Relaxed structures from a DFT study of La on C's site in C (Fd-3m)

They can include metastable forms and reference structures, such as a clean host or a free molecule. Learned potentials proposed many of the starting structures, and made any amorphous part.

A periodic cell (C127La, charge -1), relaxed in r2SCAN:
128
Lattice="7.1195 -7.1195 0 7.1195 0 7.1195 0 -7.1195 7.1195" pbc="T T T"
C 4.857 -3.966 1.328
C 3.152 -2.26 1.326
C 6.391 -5.489 1.628
C 1.618 -0.709 1.596
C 3.987 -4.888 2.23
C 2.23 -3.129 2.227
C 7.615 -8.504 2.272
C 5.728 -6.628 2.282
C 6.686 -7.554 3.117
C 8.449 -5.792 3.115
C 3.112 -4.007 3.11
C 1.332 -2.259 3.146
C 4.898 -2.222 3.109
C 3.152 -0.439 3.147
C 4.857 -5.79 3.152
C 6.68 -3.966 3.152
C 7.567 -10.235 4.002
C 5.788 -8.452 4.001
C 9.35 -8.459 4.016
C 4.003 -6.671 4.003
C 7.565 -6.673 4.007
C 2.23 -4.89 3.988
C 5.777 -4.888 4.019
C 4.004 -3.115 4.003
C 6.679 -9.345 4.892
C 4.897 -7.564 4.892
C 8.458 -7.565 4.897
C 3.151 -5.791 4.858
C 6.675 -5.783 4.897
C 10.236 -5.786 4.892
C 1.332 -3.972 4.859
C 4.898 -4.009 4.897
C 8.455 -4.005 4.892
C 6.68 -2.264 4.853
C 3.112 -2.223 4.894
C 4.857 -0.441 4.853
C 7.615 -11.965 5.733
C 2.279 -6.634 5.732
C 5.788 -10.235 5.785
C 9.35 -10.22 5.777
C 4.007 -8.453 5.784
C 7.565 -8.453 5.784
C 11.106 -8.462 5.775
C 5.787 -6.675 5.783
C 9.343 -6.675 5.784
C 4.019 -4.89 5.777
C 7.564 -4.896 5.783
C 5.777 -3.131 5.775
C 1.619 -5.521 6.409
C 6.391 -0.741 6.378
C 6.686 -11.12 6.683
C 4.897 -9.346 6.674
C 8.457 -9.34 6.672
C 3.123 -7.56 6.678
C 6.677 -7.565 6.672
C 10.23 -7.567 6.671
C 4.902 -5.784 6.671
C 8.456 -5.785 6.672
C 12.013 -5.796 6.684
C 3.152 -3.971 6.679
C 6.675 -4.01 6.67
C 10.237 -4.005 6.674
C 4.856 -2.264 6.676
C 8.449 -2.227 6.679
C 9.398 -11.965 7.522
C 12.847 -8.513 7.516
La 7.514 -13.794 7.562
C 5.729 -11.957 7.609
C 4.003 -10.235 7.567
C 7.565 -10.229 7.564
C 11.123 -10.235 7.558
C 2.278 -8.504 7.603
C 5.787 -8.454 7.562
C 9.342 -8.453 7.562
C 4.011 -6.675 7.562
C 7.565 -6.675 7.562
C 11.118 -6.675 7.563
C 5.786 -4.896 7.562
C 9.343 -4.896 7.562
C 7.565 -3.12 7.56
C 8.449 -11.122 8.446
C 10.236 -9.345 8.45
C 12.013 -7.554 8.442
C 3.124 -5.79 8.446
C 6.686 -2.229 8.442
C 6.675 -9.34 8.455
C 4.901 -7.566 8.453
C 8.455 -7.564 8.452
C 6.676 -5.785 8.452
C 10.23 -5.783 8.454
C 4.897 -4.004 8.45
C 8.457 -4.009 8.453
C 11.126 -12.016 9.34
C 5.776 -10.218 9.35
C 9.342 -10.234 9.34
C 12.907 -10.234 9.338
C 4.019 -8.46 9.347
C 7.564 -8.454 9.341
C 11.125 -8.452 9.339
C 5.786 -6.675 9.341
C 9.342 -6.675 9.341
C 7.565 -4.896 9.34
C 9.399 -13.836 9.392
C 7.525 -11.958 9.399
C 10.235 -11.126 10.23
C 8.454 -9.345 10.233
C 12.019 -9.342 10.229
C 6.675 -7.567 10.227
C 10.237 -7.563 10.232
C 4.897 -5.786 10.232
C 8.457 -5.784 10.227
C 6.678 -4.005 10.232
C 11.123 -13.798 11.122
C 9.342 -12.016 11.122
C 12.907 -12.018 11.123
C 7.558 -10.234 11.122
C 11.125 -10.234 11.122
C 5.776 -8.462 11.105
C 9.342 -8.453 11.121
C 7.565 -6.677 11.117
C 12.019 -11.127 12.015
C 10.235 -9.343 12.014
C 8.449 -7.558 12.009
C 6.686 -5.796 12.008
C 12.847 -13.841 12.843
C 7.525 -8.511 12.846
C 11.125 -12.017 12.904
C 9.342 -10.235 12.904

A periodic cell (C127La, charge +1), relaxed in r2SCAN:
128
Lattice="7.1195 -7.1195 0 7.1195 0 7.1195 0 -7.1195 7.1195" pbc="T T T"
C 3.149 -2.258 1.32
C 4.82 -3.929 1.354
C 1.581 -0.688 1.436
C 6.289 -5.393 1.722
C 7.601 -8.492 2.227
C 3.959 -4.872 2.245
C 2.226 -3.123 2.222
C 5.675 -6.606 2.333
C 6.679 -7.541 3.117
C 8.432 -5.79 3.115
C 3.098 -3.997 3.121
C 1.341 -2.243 3.13
C 4.888 -2.206 3.122
C 3.136 -0.449 3.131
C 4.82 -5.764 3.189
C 6.651 -3.931 3.187
C 7.568 -10.237 4
C 5.791 -8.457 3.994
C 9.346 -8.455 4.01
C 3.993 -6.677 4.013
C 7.56 -6.671 4.012
C 2.226 -4.896 3.995
C 5.76 -4.872 4.047
C 3.997 -3.107 4.011
C 6.683 -9.348 4.889
C 4.905 -7.569 4.886
C 8.457 -7.565 4.895
C 3.149 -5.798 4.86
C 6.671 -5.78 4.903
C 10.238 -5.792 4.889
C 1.341 -3.988 4.875
C 4.888 -3.996 4.912
C 8.459 -4.015 4.885
C 6.687 -2.258 4.859
C 3.113 -2.22 4.898
C 4.878 -0.446 4.875
C 7.601 -12.01 5.746
C 2.298 -6.698 5.708
C 5.791 -10.243 5.779
C 9.346 -10.227 5.782
C 4.026 -8.47 5.767
C 7.565 -8.455 5.782
C 11.118 -8.454 5.783
C 5.788 -6.679 5.782
C 9.344 -6.676 5.782
C 4.013 -4.896 5.781
C 7.567 -4.899 5.782
C 5.785 -3.122 5.782
C 1.578 -5.681 6.431
C 6.576 -0.692 6.425
C 6.679 -11.12 6.696
C 4.905 -9.351 6.668
C 8.456 -9.342 6.672
C 3.152 -7.585 6.652
C 6.679 -7.567 6.67
C 10.233 -7.565 6.672
C 4.904 -5.788 6.668
C 8.457 -5.788 6.67
C 12.012 -5.787 6.697
C 3.136 -3.987 6.67
C 6.679 -4.013 6.668
C 10.241 -4.014 6.668
C 8.477 -2.261 6.652
C 4.878 -2.243 6.672
C 9.383 -12.01 7.523
C 2.298 -8.529 7.539
C 12.9 -8.493 7.527
C 5.675 -11.904 7.629
C 3.993 -10.224 7.56
C 7.56 -10.225 7.566
C 11.127 -10.236 7.558
C 5.788 -8.455 7.558
C 9.344 -8.455 7.561
C 4.02 -6.687 7.55
C 7.567 -6.678 7.559
C 11.114 -6.67 7.567
C 5.79 -4.9 7.559
C 9.344 -4.899 7.558
C 7.576 -3.13 7.55
La 7.366 -13.608 7.752
C 8.432 -11.122 8.447
C 10.238 -9.348 8.445
C 4.904 -7.569 8.449
C 8.457 -7.567 8.449
C 12.011 -7.539 8.45
C 3.131 -5.804 8.433
C 6.68 -5.789 8.448
C 4.901 -4.01 8.445
C 8.46 -4.013 8.449
C 6.694 -2.24 8.435
C 6.67 -9.334 8.457
C 10.224 -5.78 8.457
C 9.383 -13.833 9.346
C 11.129 -12.023 9.333
C 9.345 -10.244 9.334
C 12.912 -10.24 9.334
C 4.013 -8.456 9.342
C 7.567 -8.455 9.338
C 11.132 -8.457 9.335
C 5.79 -6.678 9.336
C 9.344 -6.678 9.338
C 7.568 -4.9 9.337
C 7.498 -11.907 9.449
C 5.76 -10.19 9.365
C 10.238 -11.136 10.22
C 8.459 -9.352 10.221
C 12.026 -9.348 10.221
C 6.679 -7.568 10.224
C 10.241 -7.569 10.223
C 4.901 -5.792 10.226
C 8.46 -5.788 10.224
C 6.683 -4.01 10.227
C 11.127 -13.798 11.12
C 9.345 -12.022 11.112
C 12.912 -12.022 11.116
C 7.565 -10.225 11.132
C 11.134 -10.246 11.111
C 5.785 -8.455 11.115
C 9.358 -8.471 11.099
C 7.576 -6.687 11.107
C 12.026 -11.135 12.008
C 10.249 -9.359 11.997
C 8.477 -7.585 11.976
C 6.694 -5.802 11.997
C 7.59 -8.528 12.828
C 12.9 -13.829 12.863
C 11.132 -12.021 12.899
C 9.358 -10.258 12.886

A periodic cell (C127La, charge +3), relaxed in r2SCAN:
128
Lattice="7.1195 -7.1195 0 7.1195 0 7.1195 0 -7.1195 7.1195" pbc="T T T"
C 3.144 -2.256 1.337
C 4.844 -3.951 1.355
C 1.594 -0.656 1.532
C 6.425 -5.418 1.693
C 7.585 -8.477 2.241
C 3.979 -4.882 2.235
C 2.228 -3.127 2.222
C 5.735 -6.622 2.304
C 6.688 -7.544 3.13
C 8.456 -5.777 3.136
C 3.108 -4.003 3.114
C 1.354 -2.249 3.135
C 4.888 -2.22 3.108
C 3.142 -0.451 3.142
C 4.846 -5.761 3.163
C 6.661 -3.946 3.171
C 7.558 -10.235 4.003
C 5.788 -8.454 4.003
C 9.347 -8.455 4.013
C 3.999 -6.679 4.009
C 7.57 -6.667 4.018
C 2.227 -4.895 3.991
C 5.774 -4.883 4.033
C 3.999 -3.115 4.003
C 6.661 -2.283 4.835
C 4.848 -0.469 4.842
C 6.682 -9.341 4.895
C 4.903 -7.563 4.895
C 8.458 -7.563 4.9
C 3.142 -5.779 4.863
C 6.676 -5.781 4.904
C 10.241 -5.788 4.897
C 1.354 -3.982 4.87
C 4.889 -4.011 4.897
C 8.461 -4.01 4.896
C 3.108 -2.227 4.891
C 7.585 -11.993 5.763
C 5.788 -10.232 5.783
C 9.347 -10.223 5.783
C 4.016 -8.458 5.779
C 7.566 -8.451 5.785
C 11.099 -8.468 5.771
C 2.268 -6.676 5.752
C 5.789 -6.675 5.786
C 9.345 -6.674 5.785
C 4.013 -4.894 5.782
C 7.569 -4.899 5.785
C 5.773 -3.146 5.77
C 6.429 -0.81 6.313
C 1.595 -5.576 6.47
C 6.687 -11.105 6.693
C 4.903 -9.341 6.674
C 8.458 -9.336 6.674
C 3.142 -7.562 6.676
C 6.679 -7.563 6.674
C 10.229 -7.568 6.669
C 4.904 -5.785 6.672
C 8.458 -5.787 6.674
C 12.007 -5.799 6.689
C 3.143 -3.974 6.668
C 6.676 -4.017 6.668
C 10.241 -4.011 6.674
C 4.846 -2.278 6.651
C 8.458 -2.253 6.663
C 12.853 -8.538 7.511
La 7.279 -13.794 7.564
C 9.391 -11.978 7.564
C 5.732 -11.929 7.614
C 4 -10.228 7.557
C 7.57 -10.217 7.57
C 11.12 -10.241 7.567
C 2.272 -8.492 7.56
C 5.789 -8.451 7.562
C 9.345 -8.451 7.563
C 4.022 -6.675 7.562
C 7.567 -6.675 7.562
C 11.112 -6.675 7.562
C 5.789 -4.899 7.562
C 9.345 -4.899 7.561
C 7.571 -3.133 7.554
C 10.241 -9.339 8.45
C 12.007 -7.549 8.436
C 3.141 -5.788 8.449
C 4.903 -4.008 8.45
C 6.687 -2.245 8.431
C 8.457 -11.097 8.461
C 6.676 -9.332 8.456
C 4.904 -7.565 8.453
C 8.458 -7.563 8.45
C 6.679 -5.787 8.45
C 10.229 -5.782 8.455
C 8.459 -4.014 8.451
C 11.136 -12.011 9.345
C 9.358 -10.224 9.347
C 12.907 -10.237 9.341
C 4.013 -8.456 9.343
C 7.569 -8.451 9.339
C 11.134 -8.453 9.341
C 5.789 -6.675 9.338
C 9.345 -6.676 9.339
C 7.566 -4.899 9.339
C 9.387 -13.795 9.372
C 7.568 -11.92 9.434
C 5.773 -10.203 9.354
C 10.245 -11.123 10.233
C 8.461 -9.34 10.229
C 12.026 -9.342 10.229
C 6.676 -7.569 10.22
C 10.241 -7.562 10.227
C 4.903 -5.787 10.229
C 8.458 -5.786 10.224
C 6.682 -4.008 10.229
C 11.12 -13.79 11.115
C 9.357 -12.01 11.13
C 12.907 -12.016 11.121
C 7.578 -10.234 11.122
C 11.134 -10.235 11.121
C 5.774 -8.467 11.092
C 9.358 -8.458 11.113
C 7.57 -6.683 11.106
C 12.026 -11.127 12.015
C 10.245 -9.347 12.01
C 8.456 -7.573 11.987
C 6.688 -5.805 11.995
C 12.856 -13.846 12.822
C 7.57 -8.547 12.811
C 11.134 -12.015 12.902
C 9.358 -10.245 12.897

A periodic cell (C127La, charge +3, atomic moments summing to 1.6 μB), relaxed in r2SCAN:
128
Lattice="7.1195 -7.1195 0 7.1195 0 7.1195 0 -7.1195 7.1195" pbc="T T T"
C 3.144 -2.257 1.336
C 4.85 -3.955 1.355
C 1.615 -0.7 1.581
C 6.426 -5.429 1.686
C 3.981 -4.883 2.234
C 2.225 -3.129 2.226
C 7.584 -8.497 2.263
C 5.741 -6.628 2.297
C 6.687 -7.548 3.134
C 8.452 -5.777 3.139
C 3.106 -4.004 3.113
C 1.339 -2.257 3.145
C 4.887 -2.22 3.107
C 3.143 -0.45 3.144
C 4.85 -5.762 3.161
C 6.659 -3.947 3.171
C 7.559 -10.235 4.002
C 5.785 -8.454 4.006
C 9.344 -8.458 4.016
C 4.001 -6.679 4.006
C 7.569 -6.669 4.021
C 2.224 -4.892 3.989
C 5.774 -4.882 4.033
C 3.999 -3.115 4.003
C 6.659 -2.283 4.835
C 4.852 -0.469 4.845
C 6.68 -9.341 4.895
C 4.9 -7.562 4.895
C 8.458 -7.564 4.902
C 3.143 -5.781 4.862
C 6.675 -5.781 4.905
C 10.241 -5.788 4.898
C 1.339 -3.973 4.86
C 4.887 -4.01 4.898
C 8.46 -4.009 4.896
C 3.107 -2.227 4.891
C 7.583 -11.974 5.741
C 2.265 -6.675 5.746
C 5.785 -10.231 5.783
C 9.344 -10.221 5.779
C 4.011 -8.457 5.78
C 7.565 -8.451 5.786
C 11.101 -8.466 5.771
C 5.787 -6.676 5.787
C 9.346 -6.674 5.786
C 4.013 -4.894 5.782
C 7.569 -4.899 5.786
C 5.774 -3.145 5.77
C 6.434 -0.798 6.322
C 1.614 -5.534 6.421
C 4.851 -2.274 6.65
C 6.687 -11.102 6.689
C 4.9 -9.341 6.674
C 8.458 -9.334 6.673
C 3.133 -7.562 6.676
C 6.678 -7.563 6.674
C 10.23 -7.567 6.67
C 4.902 -5.785 6.672
C 8.458 -5.787 6.674
C 12.013 -5.8 6.688
C 3.144 -3.974 6.668
C 6.675 -4.018 6.669
C 10.241 -4.011 6.674
C 8.453 -2.252 6.663
C 12.862 -8.529 7.515
La 7.352 -13.781 7.576
C 9.386 -11.978 7.561
C 5.74 -11.939 7.61
C 4.002 -10.231 7.559
C 7.568 -10.215 7.568
C 11.121 -10.238 7.566
C 2.266 -8.493 7.562
C 5.787 -8.45 7.561
C 9.346 -8.451 7.563
C 4.018 -6.675 7.562
C 7.567 -6.675 7.562
C 11.117 -6.675 7.562
C 5.788 -4.9 7.562
C 9.346 -4.899 7.561
C 7.569 -3.134 7.555
C 10.241 -9.338 8.449
C 8.458 -7.563 8.45
C 12.013 -7.548 8.436
C 3.134 -5.789 8.448
C 6.678 -5.787 8.45
C 4.9 -4.009 8.45
C 6.687 -2.247 8.436
C 8.452 -11.097 8.46
C 6.674 -9.331 8.456
C 4.902 -7.565 8.452
C 10.23 -5.783 8.454
C 8.458 -4.015 8.451
C 11.131 -12.012 9.344
C 9.357 -10.225 9.346
C 12.905 -10.239 9.341
C 4.013 -8.455 9.342
C 7.568 -8.451 9.338
C 11.135 -8.453 9.341
C 5.787 -6.675 9.337
C 9.346 -6.676 9.338
C 7.565 -4.899 9.338
C 9.385 -13.795 9.377
C 7.564 -11.921 9.435
C 5.773 -10.204 9.354
C 10.242 -11.123 10.233
C 8.46 -9.34 10.228
C 12.024 -9.343 10.229
C 6.675 -7.568 10.219
C 10.241 -7.562 10.226
C 4.9 -5.788 10.228
C 8.458 -5.786 10.222
C 6.68 -4.008 10.229
C 11.121 -13.79 11.118
C 9.356 -12.01 11.131
C 12.905 -12.015 11.118
C 7.577 -10.234 11.122
C 11.132 -10.235 11.122
C 5.774 -8.467 11.092
C 9.356 -8.459 11.112
C 7.569 -6.681 11.103
C 12.024 -11.127 12.014
C 10.242 -9.346 12.01
C 8.453 -7.573 11.986
C 6.687 -5.801 11.991
C 12.863 -13.841 12.829
C 7.565 -8.547 12.81
C 11.135 -12.016 12.903
C 9.357 -10.245 12.897

A periodic cell (C127La, atomic moments summing to 0.8 μB), relaxed in r2SCAN:
128
Lattice="7.1195 -7.1195 0 7.1195 0 7.1195 0 -7.1195 7.1195" pbc="T T T"
C 4.836 -3.945 1.341
C 3.152 -2.26 1.321
C 1.609 -0.708 1.524
C 6.323 -5.427 1.688
C 7.609 -8.5 2.25
C 3.971 -4.879 2.239
C 2.229 -3.127 2.224
C 5.697 -6.614 2.31
C 6.683 -7.547 3.116
C 8.439 -5.792 3.115
C 3.105 -4.002 3.116
C 1.337 -2.252 3.138
C 4.894 -2.214 3.116
C 3.146 -0.445 3.139
C 4.836 -5.776 3.173
C 6.665 -3.947 3.171
C 7.568 -10.236 4.001
C 5.79 -8.455 3.997
C 9.348 -8.458 4.013
C 3.998 -6.674 4.008
C 7.562 -6.672 4.01
C 2.229 -4.894 3.991
C 5.767 -4.879 4.035
C 4.001 -3.111 4.007
C 6.681 -9.347 4.89
C 4.901 -7.567 4.888
C 8.457 -7.566 4.896
C 3.152 -5.798 4.858
C 6.672 -5.781 4.9
C 10.237 -5.789 4.89
C 1.337 -3.979 4.866
C 4.894 -4.002 4.904
C 8.457 -4.01 4.888
C 6.687 -2.261 4.856
C 3.113 -2.222 4.896
C 4.868 -0.444 4.863
C 7.609 -11.987 5.737
C 2.289 -6.667 5.72
C 5.789 -10.24 5.782
C 9.348 -10.224 5.78
C 4.017 -8.462 5.775
C 7.565 -8.455 5.782
C 11.112 -8.458 5.779
C 5.788 -6.678 5.782
C 9.344 -6.675 5.782
C 4.017 -4.893 5.778
C 7.566 -4.898 5.782
C 5.782 -3.127 5.778
C 1.608 -5.593 6.412
C 6.478 -0.72 6.399
C 6.683 -11.12 6.69
C 4.901 -9.349 6.67
C 8.457 -9.341 6.672
C 3.138 -7.573 6.664
C 6.678 -7.566 6.671
C 10.231 -7.566 6.671
C 4.903 -5.787 6.669
C 8.457 -5.787 6.671
C 12.01 -5.792 6.691
C 3.146 -3.978 6.673
C 6.678 -4.011 6.669
C 10.239 -4.01 6.67
C 4.867 -2.255 6.674
C 8.464 -2.244 6.665
C 9.393 -11.987 7.519
C 12.873 -8.504 7.52
C 5.697 -11.927 7.622
C 3.998 -10.229 7.563
C 7.562 -10.227 7.565
C 11.125 -10.236 7.557
C 2.29 -8.518 7.569
C 5.787 -8.455 7.559
C 9.344 -8.454 7.562
C 4.017 -6.682 7.555
C 7.566 -6.677 7.56
C 11.115 -6.672 7.564
C 5.789 -4.899 7.56
C 9.344 -4.898 7.559
C 7.571 -3.126 7.555
La 7.419 -13.676 7.682
C 8.439 -11.122 8.445
C 10.237 -9.347 8.447
C 12.01 -7.546 8.445
C 3.129 -5.798 8.438
C 6.679 -5.787 8.45
C 4.9 -4.008 8.447
C 6.691 -2.236 8.437
C 6.672 -9.337 8.456
C 4.903 -7.568 8.45
C 8.457 -7.566 8.451
C 10.226 -5.781 8.456
C 8.459 -4.011 8.45
C 11.128 -12.02 9.336
C 9.344 -10.24 9.337
C 12.91 -10.237 9.336
C 4.018 -8.459 9.344
C 7.566 -8.455 9.339
C 11.128 -8.455 9.337
C 5.789 -6.677 9.338
C 9.343 -6.677 9.339
C 7.567 -4.899 9.338
C 9.393 -13.837 9.369
C 7.507 -11.931 9.425
C 5.767 -10.202 9.358
C 10.237 -11.132 10.224
C 8.457 -9.349 10.227
C 12.023 -9.346 10.224
C 6.678 -7.568 10.226
C 10.239 -7.567 10.227
C 4.9 -5.79 10.229
C 8.459 -5.787 10.226
C 6.681 -4.008 10.229
C 11.125 -13.799 11.12
C 9.344 -12.02 11.116
C 12.91 -12.02 11.119
C 7.561 -10.229 11.127
C 11.129 -10.24 11.116
C 5.782 -8.459 11.109
C 9.35 -8.462 11.11
C 7.571 -6.682 11.111
C 12.023 -11.132 12.011
C 10.242 -9.351 12.005
C 8.463 -7.572 11.993
C 6.691 -5.8 12.002
C 7.558 -8.518 12.838
C 12.873 -13.837 12.852
C 11.128 -12.019 12.901
C 9.35 -10.247 12.894

A periodic cell (C127La, charge +2, atomic moments summing to 0.8 μB), relaxed in r2SCAN:
128
Lattice="7.1195 -7.1195 0 7.1195 0 7.1195 0 -7.1195 7.1195" pbc="T T T"
C 3.151 -2.262 1.324
C 4.829 -3.931 1.35
C 1.587 -0.709 1.462
C 6.325 -5.372 1.698
C 7.597 -8.506 2.24
C 3.966 -4.87 2.241
C 2.227 -3.127 2.224
C 5.698 -6.61 2.314
C 6.684 -7.542 3.122
C 8.434 -5.788 3.117
C 3.1 -3.996 3.12
C 1.342 -2.25 3.138
C 4.887 -2.206 3.12
C 3.135 -0.451 3.134
C 4.833 -5.753 3.176
C 6.656 -3.934 3.178
C 7.561 -10.235 4.003
C 5.787 -8.454 3.996
C 9.344 -8.454 4.012
C 3.992 -6.675 4.014
C 7.562 -6.669 4.013
C 2.222 -4.892 3.996
C 5.765 -4.871 4.042
C 3.998 -3.107 4.01
C 6.68 -9.34 4.892
C 4.902 -7.564 4.889
C 8.456 -7.562 4.898
C 3.138 -5.784 4.87
C 6.671 -5.779 4.902
C 10.237 -5.79 4.892
C 1.34 -3.976 4.872
C 4.888 -3.998 4.909
C 8.459 -4.016 4.886
C 6.68 -2.265 4.855
C 3.112 -2.219 4.896
C 4.873 -0.453 4.873
C 2.265 -6.694 5.745
C 7.579 -11.988 5.753
C 5.786 -10.232 5.779
C 9.345 -10.218 5.784
C 4.019 -8.463 5.77
C 11.112 -8.456 5.783
C 7.563 -8.449 5.784
C 5.786 -6.675 5.783
C 9.343 -6.673 5.784
C 4.011 -4.892 5.786
C 7.566 -4.899 5.782
C 5.78 -3.129 5.78
C 1.59 -5.586 6.428
C 6.534 -0.738 6.405
C 6.676 -11.102 6.693
C 4.901 -9.343 6.67
C 8.455 -9.333 6.674
C 3.143 -7.581 6.666
C 6.676 -7.561 6.673
C 10.23 -7.563 6.672
C 4.901 -5.787 6.671
C 8.456 -5.786 6.672
C 12.01 -5.787 6.698
C 3.139 -3.975 6.671
C 6.677 -4.016 6.669
C 10.241 -4.015 6.67
C 4.866 -2.255 6.668
C 8.474 -2.269 6.655
C 9.38 -11.988 7.549
C 2.295 -8.535 7.545
C 12.882 -8.516 7.527
C 5.692 -11.904 7.613
C 3.996 -10.226 7.559
C 7.56 -10.213 7.567
C 11.123 -10.236 7.566
C 5.786 -8.449 7.561
C 9.343 -8.449 7.564
C 4.016 -6.682 7.555
C 7.566 -6.675 7.561
C 11.112 -6.669 7.566
C 5.788 -4.901 7.56
C 9.344 -4.899 7.56
C 7.574 -3.136 7.553
La 7.342 -13.709 7.743
C 10.237 -9.34 8.448
C 12.007 -7.541 8.443
C 3.13 -5.797 8.439
C 4.9 -4.011 8.449
C 6.69 -2.252 8.438
C 8.438 -11.102 8.453
C 6.67 -9.328 8.459
C 4.901 -7.565 8.452
C 8.456 -7.561 8.452
C 6.677 -5.788 8.45
C 10.226 -5.778 8.458
C 8.459 -4.015 8.451
C 9.38 -13.826 9.346
C 11.128 -12.019 9.339
C 9.348 -10.23 9.341
C 12.908 -10.243 9.339
C 4.012 -8.456 9.342
C 11.132 -8.454 9.339
C 7.566 -8.449 9.341
C 5.788 -6.676 9.339
C 9.344 -6.675 9.341
C 7.566 -4.901 9.339
C 7.522 -11.908 9.435
C 5.762 -10.189 9.363
C 10.238 -11.13 10.225
C 8.458 -9.344 10.227
C 12.024 -9.346 10.224
C 6.676 -7.565 10.227
C 10.24 -7.563 10.226
C 4.9 -5.789 10.229
C 8.457 -5.787 10.227
C 6.68 -4.011 10.229
C 11.125 -13.794 11.121
C 9.348 -12.019 11.114
C 12.908 -12.019 11.12
C 7.567 -10.227 11.129
C 11.131 -10.24 11.115
C 5.783 -8.457 11.113
C 9.356 -8.463 11.107
C 7.572 -6.682 11.111
C 12.023 -11.13 12.01
C 10.245 -9.354 12.003
C 8.463 -7.581 11.986
C 6.691 -5.799 12.001
C 7.585 -8.538 12.828
C 12.896 -13.827 12.864
C 11.132 -12.019 12.9
C 9.358 -10.259 12.888

A periodic cell (C127La, charge +2, atomic moments summing to 2.4 μB), relaxed in r2SCAN:
128
Lattice="7.1195 -7.1195 0 7.1195 0 7.1195 0 -7.1195 7.1195" pbc="T T T"
C 4.853 -3.958 1.345
C 3.147 -2.256 1.337
C 1.627 -0.715 1.606
C 6.413 -5.455 1.657
C 3.983 -4.884 2.233
C 2.226 -3.129 2.229
C 7.585 -8.501 2.272
C 5.73 -6.629 2.293
C 6.684 -7.549 3.132
C 8.448 -5.781 3.134
C 3.11 -4.004 3.114
C 1.338 -2.259 3.15
C 4.892 -2.22 3.11
C 3.147 -0.447 3.147
C 4.853 -5.771 3.16
C 6.672 -3.951 3.166
C 7.558 -10.233 4.005
C 5.782 -8.452 4.007
C 9.346 -8.458 4.02
C 3.999 -6.675 4.008
C 7.565 -6.668 4.02
C 2.225 -4.889 3.989
C 5.776 -4.882 4.029
C 4 -3.114 4.004
C 6.671 -2.275 4.842
C 4.853 -0.455 4.848
C 6.676 -9.34 4.897
C 4.897 -7.56 4.897
C 8.457 -7.563 4.902
C 3.146 -5.779 4.862
C 6.673 -5.78 4.904
C 10.237 -5.785 4.898
C 1.338 -3.969 4.86
C 4.892 -4.007 4.897
C 8.456 -4.005 4.897
C 3.11 -2.223 4.894
C 7.582 -11.967 5.738
C 2.266 -6.664 5.741
C 5.782 -10.23 5.785
C 9.345 -10.218 5.78
C 4.007 -8.454 5.783
C 11.102 -8.462 5.775
C 7.563 -8.45 5.787
C 5.786 -6.674 5.787
C 9.343 -6.672 5.787
C 4.016 -4.89 5.781
C 7.566 -4.896 5.787
C 5.776 -3.138 5.773
C 6.412 -0.768 6.347
C 1.618 -5.516 6.407
C 6.683 -11.106 6.687
C 4.897 -9.34 6.676
C 8.456 -9.334 6.674
C 3.13 -7.558 6.679
C 6.677 -7.562 6.675
C 10.229 -7.565 6.672
C 4.902 -5.783 6.674
C 8.456 -5.785 6.675
C 12.012 -5.796 6.686
C 3.146 -3.971 6.67
C 6.673 -4.013 6.67
C 10.237 -4.007 6.676
C 4.852 -2.269 6.662
C 8.448 -2.243 6.671
C 12.849 -8.522 7.52
La 7.424 -13.803 7.571
C 9.386 -11.97 7.554
C 5.731 -11.943 7.606
C 4 -10.229 7.563
C 7.565 -10.218 7.568
C 11.118 -10.237 7.565
C 2.268 -8.496 7.574
C 5.786 -8.449 7.563
C 9.343 -8.45 7.564
C 4.015 -6.673 7.564
C 7.564 -6.673 7.564
C 11.115 -6.673 7.563
C 5.786 -4.896 7.564
C 9.343 -4.896 7.563
C 7.565 -3.129 7.559
C 12.011 -7.55 8.44
C 3.13 -5.788 8.449
C 6.684 -2.241 8.439
C 8.448 -11.103 8.456
C 6.674 -9.333 8.456
C 10.237 -9.338 8.452
C 4.902 -7.563 8.454
C 8.455 -7.562 8.452
C 6.676 -5.785 8.452
C 10.229 -5.781 8.455
C 4.897 -4.006 8.451
C 8.456 -4.012 8.453
C 11.127 -12.011 9.345
C 9.349 -10.226 9.346
C 12.902 -10.235 9.342
C 4.017 -8.456 9.347
C 11.13 -8.451 9.342
C 7.566 -8.45 9.341
C 5.786 -6.672 9.34
C 9.343 -6.674 9.34
C 7.563 -4.896 9.341
C 9.389 -13.802 9.387
C 7.547 -11.93 9.425
C 5.776 -10.208 9.354
C 10.237 -11.122 10.234
C 8.456 -9.34 10.231
C 12.019 -9.341 10.232
C 6.673 -7.566 10.223
C 10.237 -7.561 10.229
C 4.896 -5.785 10.23
C 8.456 -5.784 10.225
C 6.676 -4.005 10.231
C 11.119 -13.791 11.12
C 9.349 -12.009 11.131
C 12.902 -12.013 11.12
C 7.567 -10.232 11.123
C 11.127 -10.233 11.124
C 5.776 -8.464 11.098
C 9.349 -8.455 11.117
C 7.565 -6.677 11.108
C 12.019 -11.125 12.015
C 10.237 -9.343 12.013
C 8.448 -7.566 11.994
C 6.683 -5.796 11.996
C 12.85 -13.834 12.833
C 7.546 -8.534 12.821
C 11.129 -12.014 12.905
C 9.349 -10.239 12.901
